Relaxed structures: NaH2I

The amount of Ca in NaH2I was varied, by putting it in place of one Na atom in cells of 32 and 16 atoms. In each cell the atoms and the lattice relaxed.

NaH2I (P21/m), relaxed in HSE06+D3(BJ) (VASP):
{"group": "P2_1/m", "cell": {"a": 4.375, "b": 4.404, "c": 9.229, "beta": 92.07}, "sites": [["H", "4f", 0.2257, 0.1652, 0.0728], ["I", "2e", 0.264, 0.25, 0.6859], ["Na", "2e", 0.2385, 0.25, 0.3479]]}

NaH2I (P21/m), relaxed in optB88-vdW (SIESTA):
{"group": "P2_1/m", "cell": {"a": 4.461, "b": 4.497, "c": 9.519, "beta": 92.09}, "sites": [["H", "4f", 0.2319, 0.1627, 0.0716], ["I", "2e", 0.2648, 0.25, 0.682], ["Na", "2e", 0.2369, 0.25, 0.3484]]}

Ca substituting for Na in NaH2I (P21/m), 25% Ca, spin-polarized, relaxed in r2SCAN+D3(BJ) (VASP):
16
Lattice="-4.5045 4.4094 -0.3214 -4.5045 -4.4094 -0.3214 3.9883 0 9.3985" pbc="T T T"
H -7.862 0.676 -0.046
H -3.357 -2.881 0.276
H -3.381 0.727 0.405
H -3.381 1.478 0.405
Ca -3.516 -3.307 2.404
I -5.792 -1.104 2.543
I -1.287 -1.1 2.864
Na -3.555 1.102 2.881
Na -1.517 -1.097 6.045
I -3.776 1.102 5.977
I 0.754 1.102 6.025
Na -1.517 3.302 6.045
H -1.275 -1.246 8.483
H -1.967 -0.952 8.467
H -1.967 3.156 8.467
H -1.275 3.45 8.483

Ca substituting for Na in NaH2I (P21/m), 25% Ca, spin-polarized, relaxed in HSE06+D3(BJ) (VASP):
16
Lattice="-4.4367 4.3594 -0.3166 -4.4367 -4.3594 -0.3166 3.9333 0 9.1889" pbc="T T T"
H -7.743 0.67 -0.132
H -3.307 -2.849 0.184
H -3.339 0.713 0.296
H -3.339 1.466 0.296
Ca -3.464 -3.27 2.321
I -5.705 -1.089 2.48
I -1.268 -1.09 2.797
Na -3.493 1.09 2.764
I -3.717 1.09 5.823
I 0.74 1.09 5.889
Na -1.499 -1.088 5.972
Na -1.499 3.268 5.972
H -1.226 -1.224 8.378
H -1.937 -0.964 8.357
H -1.226 3.404 8.378
H 2.5 -1.216 8.673

Ca substituting for Na in NaH2I (P21/m), 25% Ca, spin-polarized, relaxed in optB88-vdW (SIESTA):
16
Lattice="-4.5157 4.4536 -0.3187 -4.5157 -4.4536 -0.3187 3.99 0 9.4369" pbc="T T T"
H -7.889 0.666 -0.076
H -3.374 -2.893 0.242
H -3.406 0.717 0.319
H -3.406 1.509 0.319
Ca -3.522 -3.34 2.38
I -5.803 -1.112 2.573
I -1.287 -1.115 2.892
Na -3.549 1.113 2.856
I -3.779 1.113 5.967
I 0.759 1.113 6.003
Na -1.522 -1.111 6.128
Na -1.522 3.338 6.128
H -1.266 -1.258 8.599
H -2.008 -0.969 8.575
H -1.266 3.485 8.599
H 2.508 -1.258 8.893
